Relaxed structures: Li10SiP2Se12

A uniaxial stress strained Li10SiP2Se12 along [100]. Positive strain is tensile. Indices refer to the conventional cell of the ordered crystal (P42mc). The atoms and the rest of the lattice relaxed, so that the only stress is the imposed one.

Li10SiP2Se12 (P42mc), unstable to distortion according to a learned potential, relaxed in HSE06:
{"group": "P4_2mc", "cell": {"a": 9.201, "c": 13.262}, "sites": [["Li", "2a", 0, 0, 0.4431], ["Li", "2b", 0.5, 0.5, 0.051], ["Li", "8f", 0.2396, 0.2719, 0.2947], ["Li", "8f", 0.2592, 0.2596, 0.0275], ["P", "2a", 0, 0, 0.1864], ["P", "2c", 0, 0.5, 0.505], ["Se", "4d", 0, 0.196, 0.7809], ["Se", "4d", 0, 0.2009, 0.0941], ["Se", "4d", 0, 0.3023, 0.4096], ["Se", "4e", 0.1934, 0.5, 0.6013], ["Se", "4e", 0.2945, 0.5, 0.9036], ["Se", "4e", 0.2997, 0.5, 0.2046], ["Si", "2b", 0.5, 0.5, 0.3045]]}

Li10SiP2Se12 (P42mc), unstable to distortion according to a learned potential, relaxed in PBEsol:
{"group": "P4_2mc", "cell": {"a": 9.121, "c": 12.991}, "sites": [["Li", "2a", 0, 0, 0.4505], ["Li", "2b", 0.5, 0.5, 0.0452], ["Li", "8f", 0.2364, 0.2726, 0.2895], ["Li", "8f", 0.2592, 0.2597, 0.0259], ["P", "2a", 0, 0, 0.1942], ["P", "2c", 0, 0.5, 0.5089], ["Se", "4d", 0, 0.1999, 0.7895], ["Se", "4d", 0, 0.2055, 0.1018], ["Se", "4d", 0, 0.2994, 0.4106], ["Se", "4e", 0.1966, 0.5, 0.6068], ["Se", "4e", 0.2919, 0.5, 0.8991], ["Se", "4e", 0.2963, 0.5, 0.1965], ["Si", "2b", 0.5, 0.5, 0.2984]]}

Li10SiP2Se12 (P42mc), unstable to distortion according to a learned potential, relaxed in r2SCAN:
{"group": "P4_2mc", "cell": {"a": 9.207, "c": 13.268}, "sites": [["Li", "2a", 0, 0, 0.443], ["Li", "2b", 0.5, 0.5, 0.051], ["Li", "8f", 0.2392, 0.272, 0.2948], ["Li", "8f", 0.2588, 0.2604, 0.0278], ["P", "2a", 0, 0, 0.1863], ["P", "2c", 0, 0.5, 0.5056], ["Se", "4d", 0, 0.1971, 0.7801], ["Se", "4d", 0, 0.2019, 0.0942], ["Se", "4d", 0, 0.302, 0.4096], ["Se", "4e", 0.1936, 0.5, 0.602], ["Se", "4e", 0.2941, 0.5, 0.9032], ["Se", "4e", 0.2991, 0.5, 0.2043], ["Si", "2b", 0.5, 0.5, 0.304]]}

Li10SiP2Se12 (P42mc), unstable to distortion according to a learned potential, relaxed in r2SCAN+D3(BJ):
{"group": "P4_2mc", "cell": {"a": 9.099, "c": 13.061}, "sites": [["Li", "2a", 0, 0, 0.4439], ["Li", "2b", 0.5, 0.5, 0.0495], ["Li", "8f", 0.2383, 0.2719, 0.2945], ["Li", "8f", 0.2586, 0.2635, 0.0283], ["P", "2a", 0, 0, 0.187], ["P", "2c", 0, 0.5, 0.5067], ["Se", "4d", 0, 0.2001, 0.781], ["Se", "4d", 0, 0.2051, 0.0947], ["Se", "4d", 0, 0.3005, 0.4092], ["Se", "4e", 0.1952, 0.5, 0.6044], ["Se", "4e", 0.2914, 0.5, 0.9022], ["Se", "4e", 0.2958, 0.5, 0.2019], ["Si", "2b", 0.5, 0.5, 0.3021]]}

Li10SiP2Se12 (P42mc), -1% uniaxial strain along [100], relaxed in HSE06:
{"group": "Pmm2", "cell": {"a": 9.109, "b": 9.245, "c": 13.286}, "sites": [["Li", "1a", 0, 0, 0.4426], ["Li", "1a", 0, 0, 0.9442], ["Li", "1d", 0.5, 0.5, 0.0515], ["Li", "1d", 0.5, 0.5, 0.5501], ["Li", "4i", 0.241, 0.271, 0.2934], ["Li", "4i", 0.2569, 0.259, 0.5263], ["Li", "4i", 0.2589, 0.2631, 0.0285], ["Li", "4i", 0.273, 0.2379, 0.7965], ["P", "1a", 0, 0, 0.1875], ["P", "1a", 0, 0, 0.6853], ["P", "1b", 0, 0.5, 0.5037], ["P", "1c", 0.5, 0, 0.0064], ["Se", "2e", 0.1976, 0, 0.2821], ["Se", "2e", 0.2027, 0, 0.5929], ["Se", "2e", 0.3014, 0, 0.9104], ["Se", "2f", 0.1946, 0.5, 0.6003], ["Se", "2f", 0.2928, 0.5, 0.9043], ["Se", "2f", 0.2978, 0.5, 0.2039], ["Se", "2g", 0, 0.1953, 0.7793], ["Se", "2g", 0, 0.2002, 0.0956], ["Se", "2g", 0, 0.3027, 0.4089], ["Se", "2h", 0.5, 0.1928, 0.1024], ["Se", "2h", 0.5, 0.2954, 0.4026], ["Se", "2h", 0.5, 0.3008, 0.7051], ["Si", "1d", 0.5, 0.5, 0.3038], ["Si", "1d", 0.5, 0.5, 0.8049]]}

Li10SiP2Se12 (P42mc), -1% uniaxial strain along [100], relaxed in PBEsol:
{"group": "Pmm2", "cell": {"a": 9.03, "b": 9.164, "c": 13.014}, "sites": [["Li", "1a", 0, 0, 0.45], ["Li", "1a", 0, 0, 0.9514], ["Li", "1d", 0.5, 0.5, 0.0457], ["Li", "1d", 0.5, 0.5, 0.5442], ["Li", "4i", 0.2375, 0.2715, 0.288], ["Li", "4i", 0.2578, 0.2591, 0.5251], ["Li", "4i", 0.2589, 0.262, 0.0264], ["Li", "4i", 0.274, 0.235, 0.7914], ["P", "1a", 0, 0, 0.1953], ["P", "1a", 0, 0, 0.6931], ["P", "1b", 0, 0.5, 0.5072], ["P", "1c", 0.5, 0, 0.0107], ["Se", "2e", 0.2016, 0, 0.2905], ["Se", "2e", 0.2072, 0, 0.6007], ["Se", "2e", 0.2985, 0, 0.9118], ["Se", "2f", 0.1977, 0.5, 0.6054], ["Se", "2f", 0.2902, 0.5, 0.8995], ["Se", "2f", 0.2944, 0.5, 0.1961], ["Se", "2g", 0, 0.1991, 0.7882], ["Se", "2g", 0, 0.2048, 0.1032], ["Se", "2g", 0, 0.2997, 0.4096], ["Se", "2h", 0.5, 0.1962, 0.1081], ["Se", "2h", 0.5, 0.2928, 0.3984], ["Se", "2h", 0.5, 0.2973, 0.6967], ["Si", "1d", 0.5, 0.5, 0.2981], ["Si", "1d", 0.5, 0.5, 0.7985]]}

Li10SiP2Se12 (P42mc), -1% uniaxial strain along [100], relaxed in r2SCAN:
{"group": "Pmm2", "cell": {"a": 9.115, "b": 9.252, "c": 13.292}, "sites": [["Li", "1a", 0, 0, 0.4424], ["Li", "1a", 0, 0, 0.944], ["Li", "1d", 0.5, 0.5, 0.0516], ["Li", "1d", 0.5, 0.5, 0.5502], ["Li", "4i", 0.2404, 0.2711, 0.2935], ["Li", "4i", 0.2577, 0.2588, 0.5265], ["Li", "4i", 0.2585, 0.2637, 0.0286], ["Li", "4i", 0.2729, 0.2378, 0.7967], ["P", "1a", 0, 0, 0.1875], ["P", "1a", 0, 0, 0.685], ["P", "1b", 0, 0.5, 0.5044], ["P", "1c", 0.5, 0, 0.0069], ["Se", "2e", 0.1987, 0, 0.2813], ["Se", "2e", 0.2037, 0, 0.5929], ["Se", "2e", 0.301, 0, 0.9103], ["Se", "2f", 0.1948, 0.5, 0.601], ["Se", "2f", 0.2923, 0.5, 0.9039], ["Se", "2f", 0.2972, 0.5, 0.2037], ["Se", "2g", 0, 0.1965, 0.7784], ["Se", "2g", 0, 0.2011, 0.0957], ["Se", "2g", 0, 0.3024, 0.409], ["Se", "2h", 0.5, 0.193, 0.1029], ["Se", "2h", 0.5, 0.295, 0.4024], ["Se", "2h", 0.5, 0.3001, 0.705], ["Si", "1d", 0.5, 0.5, 0.3035], ["Si", "1d", 0.5, 0.5, 0.8044]]}

Li10SiP2Se12 (P42mc), -0.5% uniaxial strain along [100], relaxed in HSE06:
{"group": "Pmm2", "cell": {"a": 9.155, "b": 9.223, "c": 13.274}, "sites": [["Li", "1a", 0, 0, 0.4429], ["Li", "1a", 0, 0, 0.9436], ["Li", "1d", 0.5, 0.5, 0.0513], ["Li", "1d", 0.5, 0.5, 0.5506], ["Li", "4i", 0.2404, 0.2714, 0.294], ["Li", "4i", 0.2581, 0.2591, 0.5268], ["Li", "4i", 0.259, 0.2613, 0.0279], ["Li", "4i", 0.2724, 0.2388, 0.7956], ["P", "1a", 0, 0, 0.187], ["P", "1a", 0, 0, 0.6859], ["P", "1b", 0, 0.5, 0.5044], ["P", "1c", 0.5, 0, 0.0057], ["Se", "2e", 0.1968, 0, 0.2815], ["Se", "2e", 0.2018, 0, 0.5936], ["Se", "2e", 0.3019, 0, 0.91], ["Se", "2f", 0.194, 0.5, 0.6008], ["Se", "2f", 0.2937, 0.5, 0.904], ["Se", "2f", 0.2988, 0.5, 0.2042], ["Se", "2g", 0, 0.1956, 0.7802], ["Se", "2g", 0, 0.2006, 0.0949], ["Se", "2g", 0, 0.3025, 0.4093], ["Se", "2h", 0.5, 0.1931, 0.1019], ["Se", "2h", 0.5, 0.295, 0.4031], ["Se", "2h", 0.5, 0.3003, 0.7049], ["Si", "1d", 0.5, 0.5, 0.3042], ["Si", "1d", 0.5, 0.5, 0.8047]]}

Li10SiP2Se12 (P42mc), -0.5% uniaxial strain along [100], relaxed in PBEsol:
{"group": "Pmm2", "cell": {"a": 9.075, "b": 9.142, "c": 13.003}, "sites": [["Li", "1a", 0, 0, 0.4502], ["Li", "1a", 0, 0, 0.9509], ["Li", "1d", 0.5, 0.5, 0.0455], ["Li", "1d", 0.5, 0.5, 0.5447], ["Li", "4i", 0.237, 0.272, 0.2888], ["Li", "4i", 0.2587, 0.2591, 0.5255], ["Li", "4i", 0.259, 0.2608, 0.0261], ["Li", "4i", 0.2733, 0.2357, 0.7904], ["P", "1a", 0, 0, 0.1947], ["P", "1a", 0, 0, 0.6937], ["P", "1b", 0, 0.5, 0.508], ["P", "1c", 0.5, 0, 0.0098], ["Se", "2e", 0.2007, 0, 0.29], ["Se", "2e", 0.2064, 0, 0.6013], ["Se", "2e", 0.299, 0, 0.9112], ["Se", "2f", 0.1971, 0.5, 0.6061], ["Se", "2f", 0.2911, 0.5, 0.8993], ["Se", "2f", 0.2954, 0.5, 0.1963], ["Se", "2g", 0, 0.1995, 0.7889], ["Se", "2g", 0, 0.2052, 0.1025], ["Se", "2g", 0, 0.2995, 0.4101], ["Se", "2h", 0.5, 0.1964, 0.1074], ["Se", "2h", 0.5, 0.2923, 0.3987], ["Se", "2h", 0.5, 0.2968, 0.6966], ["Si", "1d", 0.5, 0.5, 0.2982], ["Si", "1d", 0.5, 0.5, 0.7984]]}

Li10SiP2Se12 (P42mc), -0.5% uniaxial strain along [100], relaxed in r2SCAN:
{"group": "Pmm2", "cell": {"a": 9.161, "b": 9.229, "c": 13.281}, "sites": [["Li", "1a", 0, 0, 0.4426], ["Li", "1a", 0, 0, 0.9434], ["Li", "1d", 0.5, 0.5, 0.0514], ["Li", "1d", 0.5, 0.5, 0.5507], ["Li", "4i", 0.2399, 0.2715, 0.2942], ["Li", "4i", 0.2587, 0.2619, 0.0281], ["Li", "4i", 0.2588, 0.2588, 0.527], ["Li", "4i", 0.2724, 0.2385, 0.7958], ["P", "1a", 0, 0, 0.1869], ["P", "1a", 0, 0, 0.6857], ["P", "1b", 0, 0.5, 0.505], ["P", "1c", 0.5, 0, 0.0063], ["Se", "2e", 0.1979, 0, 0.2807], ["Se", "2e", 0.2028, 0, 0.5935], ["Se", "2e", 0.3015, 0, 0.91], ["Se", "2f", 0.1942, 0.5, 0.6015], ["Se", "2f", 0.2932, 0.5, 0.9037], ["Se", "2f", 0.2981, 0.5, 0.2041], ["Se", "2g", 0, 0.1968, 0.7792], ["Se", "2g", 0, 0.2015, 0.0949], ["Se", "2g", 0, 0.3022, 0.4093], ["Se", "2h", 0.5, 0.1933, 0.1025], ["Se", "2h", 0.5, 0.2945, 0.4029], ["Se", "2h", 0.5, 0.2996, 0.7047], ["Si", "1d", 0.5, 0.5, 0.3038], ["Si", "1d", 0.5, 0.5, 0.8043]]}

Li10SiP2Se12 (P42mc), +0.5% uniaxial strain along [100], relaxed in HSE06:
{"group": "Pmm2", "cell": {"a": 9.18, "b": 9.247, "c": 13.25}, "sites": [["Li", "1a", 0, 0, 0.0574], ["Li", "1a", 0, 0, 0.5567], ["Li", "1d", 0.5, 0.5, 0.4487], ["Li", "1d", 0.5, 0.5, 0.9493], ["Li", "4i", 0.2403, 0.2714, 0.2062], ["Li", "4i", 0.2581, 0.2593, 0.9728], ["Li", "4i", 0.2593, 0.2615, 0.4716], ["Li", "4i", 0.2724, 0.2387, 0.7046], ["P", "1a", 0, 0, 0.3131], ["P", "1a", 0, 0, 0.8142], ["P", "1b", 0, 0.5, 0.9957], ["P", "1c", 0.5, 0, 0.4945], ["Se", "2e", 0.1963, 0, 0.2185], ["Se", "2e", 0.2013, 0, 0.9067], ["Se", "2e", 0.3022, 0, 0.5901], ["Se", "2f", 0.1936, 0.5, 0.8992], ["Se", "2f", 0.2941, 0.5, 0.596], ["Se", "2f", 0.2991, 0.5, 0.2958], ["Se", "2g", 0, 0.1952, 0.7198], ["Se", "2g", 0, 0.2001, 0.4053], ["Se", "2g", 0, 0.3028, 0.0908], ["Se", "2h", 0.5, 0.1928, 0.3982], ["Se", "2h", 0.5, 0.2954, 0.0968], ["Se", "2h", 0.5, 0.3006, 0.7951], ["Si", "1d", 0.5, 0.5, 0.1957], ["Si", "1d", 0.5, 0.5, 0.6952]]}

Li10SiP2Se12 (P42mc), +0.5% uniaxial strain along [100], relaxed in PBEsol:
{"group": "Pmm2", "cell": {"a": 9.1, "b": 9.166, "c": 12.98}, "sites": [["Li", "1a", 0, 0, 0.05], ["Li", "1a", 0, 0, 0.5493], ["Li", "1d", 0.5, 0.5, 0.4545], ["Li", "1d", 0.5, 0.5, 0.9551], ["Li", "4i", 0.237, 0.2719, 0.2115], ["Li", "4i", 0.2587, 0.2594, 0.9742], ["Li", "4i", 0.2593, 0.2607, 0.4737], ["Li", "4i", 0.2731, 0.2358, 0.7099], ["P", "1a", 0, 0, 0.3052], ["P", "1a", 0, 0, 0.8063], ["P", "1b", 0, 0.5, 0.992], ["P", "1c", 0.5, 0, 0.4904], ["Se", "2e", 0.2002, 0, 0.2098], ["Se", "2e", 0.2058, 0, 0.8989], ["Se", "2e", 0.2992, 0, 0.5889], ["Se", "2f", 0.1968, 0.5, 0.8938], ["Se", "2f", 0.2915, 0.5, 0.6007], ["Se", "2f", 0.2957, 0.5, 0.3037], ["Se", "2g", 0, 0.199, 0.711], ["Se", "2g", 0, 0.2047, 0.3976], ["Se", "2g", 0, 0.2998, 0.0898], ["Se", "2h", 0.5, 0.196, 0.3927], ["Se", "2h", 0.5, 0.2927, 0.1012], ["Se", "2h", 0.5, 0.2972, 0.8034], ["Si", "1d", 0.5, 0.5, 0.2016], ["Si", "1d", 0.5, 0.5, 0.7014]]}

Li10SiP2Se12 (P42mc), +0.5% uniaxial strain along [100], relaxed in r2SCAN:
{"group": "Pmm2", "cell": {"a": 9.186, "b": 9.253, "c": 13.256}, "sites": [["Li", "1a", 0, 0, 0.0576], ["Li", "1a", 0, 0, 0.5569], ["Li", "1d", 0.5, 0.5, 0.4486], ["Li", "1d", 0.5, 0.5, 0.9493], ["Li", "4i", 0.2398, 0.2714, 0.206], ["Li", "4i", 0.2589, 0.262, 0.4715], ["Li", "4i", 0.259, 0.259, 0.9725], ["Li", "4i", 0.2724, 0.2384, 0.7045], ["P", "1a", 0, 0, 0.3132], ["P", "1a", 0, 0, 0.8143], ["P", "1b", 0, 0.5, 0.9951], ["P", "1c", 0.5, 0, 0.4939], ["Se", "2e", 0.1974, 0, 0.2192], ["Se", "2e", 0.2023, 0, 0.9066], ["Se", "2e", 0.3018, 0, 0.5901], ["Se", "2f", 0.1939, 0.5, 0.8985], ["Se", "2f", 0.2936, 0.5, 0.5963], ["Se", "2f", 0.2985, 0.5, 0.296], ["Se", "2g", 0, 0.1963, 0.7206], ["Se", "2g", 0, 0.201, 0.4053], ["Se", "2g", 0, 0.3024, 0.0908], ["Se", "2h", 0.5, 0.193, 0.3976], ["Se", "2h", 0.5, 0.2949, 0.0971], ["Se", "2h", 0.5, 0.2999, 0.7954], ["Si", "1d", 0.5, 0.5, 0.1962], ["Si", "1d", 0.5, 0.5, 0.6957]]}

Li10SiP2Se12 (P42mc), +1% uniaxial strain along [100], relaxed in HSE06:
{"group": "Pmm2", "cell": {"a": 9.159, "b": 9.293, "c": 13.238}, "sites": [["Li", "1a", 0, 0, 0.0579], ["Li", "1a", 0, 0, 0.5565], ["Li", "1d", 0.5, 0.5, 0.4485], ["Li", "1d", 0.5, 0.5, 0.9497], ["Li", "4i", 0.2409, 0.2709, 0.207], ["Li", "4i", 0.2569, 0.2595, 0.9729], ["Li", "4i", 0.2593, 0.2636, 0.4706], ["Li", "4i", 0.2729, 0.2376, 0.7039], ["P", "1a", 0, 0, 0.3126], ["P", "1a", 0, 0, 0.8148], ["P", "1b", 0, 0.5, 0.9965], ["P", "1c", 0.5, 0, 0.4941], ["Se", "2e", 0.1967, 0, 0.2179], ["Se", "2e", 0.2016, 0, 0.9075], ["Se", "2e", 0.302, 0, 0.5899], ["Se", "2f", 0.1939, 0.5, 0.8997], ["Se", "2f", 0.2936, 0.5, 0.5956], ["Se", "2f", 0.2985, 0.5, 0.2962], ["Se", "2g", 0, 0.1944, 0.7205], ["Se", "2g", 0, 0.1992, 0.4049], ["Se", "2g", 0, 0.3033, 0.0912], ["Se", "2h", 0.5, 0.1921, 0.3978], ["Se", "2h", 0.5, 0.2962, 0.0973], ["Se", "2h", 0.5, 0.3015, 0.7949], ["Si", "1d", 0.5, 0.5, 0.196], ["Si", "1d", 0.5, 0.5, 0.6949]]}

Li10SiP2Se12 (P42mc), +1% uniaxial strain along [100], relaxed in PBEsol:
{"group": "Pmm2", "cell": {"a": 9.079, "b": 9.212, "c": 12.968}, "sites": [["Li", "1a", 0, 0, 0.0504], ["Li", "1a", 0, 0, 0.5491], ["Li", "1d", 0.5, 0.5, 0.4541], ["Li", "1d", 0.5, 0.5, 0.9555], ["Li", "4i", 0.2376, 0.2713, 0.2123], ["Li", "4i", 0.2578, 0.2596, 0.9743], ["Li", "4i", 0.2593, 0.2618, 0.4732], ["Li", "4i", 0.2736, 0.2351, 0.7092], ["P", "1a", 0, 0, 0.3048], ["P", "1a", 0, 0, 0.8068], ["P", "1b", 0, 0.5, 0.9928], ["P", "1c", 0.5, 0, 0.4897], ["Se", "2e", 0.2006, 0, 0.2093], ["Se", "2e", 0.2062, 0, 0.8995], ["Se", "2e", 0.2991, 0, 0.5885], ["Se", "2f", 0.1969, 0.5, 0.8944], ["Se", "2f", 0.291, 0.5, 0.6004], ["Se", "2f", 0.2952, 0.5, 0.3038], ["Se", "2g", 0, 0.1982, 0.7115], ["Se", "2g", 0, 0.2038, 0.3971], ["Se", "2g", 0, 0.3002, 0.0903], ["Se", "2h", 0.5, 0.1954, 0.3921], ["Se", "2h", 0.5, 0.2935, 0.1014], ["Se", "2h", 0.5, 0.2981, 0.8032], ["Si", "1d", 0.5, 0.5, 0.2017], ["Si", "1d", 0.5, 0.5, 0.7013]]}

Li10SiP2Se12 (P42mc), +1% uniaxial strain along [100], relaxed in r2SCAN:
{"group": "Pmm2", "cell": {"a": 9.165, "b": 9.299, "c": 13.244}, "sites": [["Li", "1a", 0, 0, 0.058], ["Li", "1a", 0, 0, 0.5566], ["Li", "1d", 0.5, 0.5, 0.4485], ["Li", "1d", 0.5, 0.5, 0.9497], ["Li", "4i", 0.2402, 0.2711, 0.2068], ["Li", "4i", 0.2578, 0.2592, 0.9726], ["Li", "4i", 0.259, 0.2639, 0.4705], ["Li", "4i", 0.2729, 0.2376, 0.7038], ["P", "1a", 0, 0, 0.3126], ["P", "1a", 0, 0, 0.8149], ["P", "1b", 0, 0.5, 0.9958], ["P", "1c", 0.5, 0, 0.4935], ["Se", "2e", 0.1978, 0, 0.2186], ["Se", "2e", 0.2026, 0, 0.9074], ["Se", "2e", 0.3017, 0, 0.5899], ["Se", "2f", 0.1941, 0.5, 0.899], ["Se", "2f", 0.2932, 0.5, 0.5961], ["Se", "2f", 0.298, 0.5, 0.2964], ["Se", "2g", 0, 0.1956, 0.7212], ["Se", "2g", 0, 0.2002, 0.4047], ["Se", "2g", 0, 0.3029, 0.0911], ["Se", "2h", 0.5, 0.1923, 0.3972], ["Se", "2h", 0.5, 0.2958, 0.0976], ["Se", "2h", 0.5, 0.3008, 0.7952], ["Si", "1d", 0.5, 0.5, 0.1965], ["Si", "1d", 0.5, 0.5, 0.6956]]}

Li10SiP2Se12 (P42mc), +1% uniaxial strain along [100], relaxed in r2SCAN+D3(BJ):
{"group": "Pmm2", "cell": {"a": 9.054, "b": 9.191, "c": 13.037}, "sites": [["Li", "1a", 0, 0, 0.0571], ["Li", "1a", 0, 0, 0.5558], ["Li", "1d", 0.5, 0.5, 0.45], ["Li", "1d", 0.5, 0.5, 0.9512], ["Li", "4i", 0.2394, 0.2708, 0.2074], ["Li", "4i", 0.2588, 0.2672, 0.47], ["Li", "4i", 0.261, 0.2589, 0.9721], ["Li", "4i", 0.2728, 0.237, 0.7039], ["P", "1a", 0, 0, 0.312], ["P", "1a", 0, 0, 0.8143], ["P", "1b", 0, 0.5, 0.9949], ["P", "1c", 0.5, 0, 0.4923], ["Se", "2e", 0.2008, 0, 0.2176], ["Se", "2e", 0.2059, 0, 0.9069], ["Se", "2e", 0.3001, 0, 0.5902], ["Se", "2f", 0.1957, 0.5, 0.8968], ["Se", "2f", 0.2905, 0.5, 0.5973], ["Se", "2f", 0.2947, 0.5, 0.2986], ["Se", "2g", 0, 0.1986, 0.7204], ["Se", "2g", 0, 0.2033, 0.4043], ["Se", "2g", 0, 0.3013, 0.0916], ["Se", "2h", 0.5, 0.194, 0.3947], ["Se", "2h", 0.5, 0.2932, 0.0984], ["Se", "2h", 0.5, 0.2976, 0.7976], ["Si", "1d", 0.5, 0.5, 0.1982], ["Si", "1d", 0.5, 0.5, 0.6976]]}

Li10SiP2Se12 (P42mc), +1% uniaxial strain along [100], other dimensions held, relaxed in HSE06:
{"group": "Pmm2", "cell": {"a": 9.201, "b": 9.293, "c": 13.263}, "sites": [["Li", "1a", 0, 0, 0.0579], ["Li", "1a", 0, 0, 0.5569], ["Li", "1d", 0.5, 0.5, 0.4483], ["Li", "1d", 0.5, 0.5, 0.9491], ["Li", "4i", 0.2407, 0.2712, 0.2065], ["Li", "4i", 0.257, 0.2596, 0.9727], ["Li", "4i", 0.2594, 0.2616, 0.4712], ["Li", "4i", 0.2725, 0.2384, 0.7044], ["P", "1a", 0, 0, 0.3131], ["P", "1a", 0, 0, 0.8146], ["P", "1b", 0, 0.5, 0.9962], ["P", "1c", 0.5, 0, 0.4946], ["Se", "2e", 0.1958, 0, 0.2184], ["Se", "2e", 0.2007, 0, 0.9072], ["Se", "2e", 0.3025, 0, 0.5901], ["Se", "2f", 0.1933, 0.5, 0.8997], ["Se", "2f", 0.2945, 0.5, 0.5956], ["Se", "2f", 0.2996, 0.5, 0.2955], ["Se", "2g", 0, 0.1943, 0.7202], ["Se", "2g", 0, 0.1991, 0.4054], ["Se", "2g", 0, 0.3034, 0.0909], ["Se", "2h", 0.5, 0.1921, 0.3985], ["Se", "2h", 0.5, 0.2963, 0.0967], ["Se", "2h", 0.5, 0.3016, 0.7946], ["Si", "1d", 0.5, 0.5, 0.1954], ["Si", "1d", 0.5, 0.5, 0.6947]]}

Li10SiP2Se12 (P42mc), +1% uniaxial strain along [100], other dimensions held, relaxed in PBEsol:
{"group": "Pmm2", "cell": {"a": 9.121, "b": 9.212, "c": 12.991}, "sites": [["Li", "1a", 0, 0, 0.0505], ["Li", "1a", 0, 0, 0.5496], ["Li", "1d", 0.5, 0.5, 0.4541], ["Li", "1d", 0.5, 0.5, 0.955], ["Li", "4i", 0.2374, 0.2716, 0.2118], ["Li", "4i", 0.2579, 0.2597, 0.9741], ["Li", "4i", 0.2595, 0.2608, 0.4733], ["Li", "4i", 0.2732, 0.2356, 0.7097], ["P", "1a", 0, 0, 0.3053], ["P", "1a", 0, 0, 0.8066], ["P", "1b", 0, 0.5, 0.9925], ["P", "1c", 0.5, 0, 0.4904], ["Se", "2e", 0.1997, 0, 0.2099], ["Se", "2e", 0.2052, 0, 0.8993], ["Se", "2e", 0.2995, 0, 0.5887], ["Se", "2f", 0.1964, 0.5, 0.8944], ["Se", "2f", 0.2919, 0.5, 0.6004], ["Se", "2f", 0.2962, 0.5, 0.3034], ["Se", "2g", 0, 0.1981, 0.7114], ["Se", "2g", 0, 0.2036, 0.3977], ["Se", "2g", 0, 0.3003, 0.09], ["Se", "2h", 0.5, 0.1954, 0.3928], ["Se", "2h", 0.5, 0.2936, 0.1011], ["Se", "2h", 0.5, 0.2982, 0.803], ["Si", "1d", 0.5, 0.5, 0.2014], ["Si", "1d", 0.5, 0.5, 0.7011]]}

Li10SiP2Se12 (P42mc), +1% uniaxial strain along [100], other dimensions held, relaxed in r2SCAN:
{"group": "Pmm2", "cell": {"a": 9.207, "b": 9.299, "c": 13.269}, "sites": [["Li", "1a", 0, 0, 0.0581], ["Li", "1a", 0, 0, 0.557], ["Li", "1d", 0.5, 0.5, 0.4483], ["Li", "1d", 0.5, 0.5, 0.9492], ["Li", "4i", 0.2401, 0.2713, 0.2063], ["Li", "4i", 0.2579, 0.2592, 0.9725], ["Li", "4i", 0.2591, 0.2621, 0.471], ["Li", "4i", 0.2725, 0.2382, 0.7043], ["P", "1a", 0, 0, 0.3131], ["P", "1a", 0, 0, 0.8146], ["P", "1b", 0, 0.5, 0.9955], ["P", "1c", 0.5, 0, 0.494], ["Se", "2e", 0.1969, 0, 0.2191], ["Se", "2e", 0.2016, 0, 0.9071], ["Se", "2e", 0.3021, 0, 0.5901], ["Se", "2f", 0.1935, 0.5, 0.899], ["Se", "2f", 0.294, 0.5, 0.596], ["Se", "2f", 0.299, 0.5, 0.2958], ["Se", "2g", 0, 0.1954, 0.7209], ["Se", "2g", 0, 0.2, 0.4053], ["Se", "2g", 0, 0.303, 0.0909], ["Se", "2h", 0.5, 0.1923, 0.3978], ["Se", "2h", 0.5, 0.2958, 0.097], ["Se", "2h", 0.5, 0.3009, 0.7949], ["Si", "1d", 0.5, 0.5, 0.1959], ["Si", "1d", 0.5, 0.5, 0.6953]]}
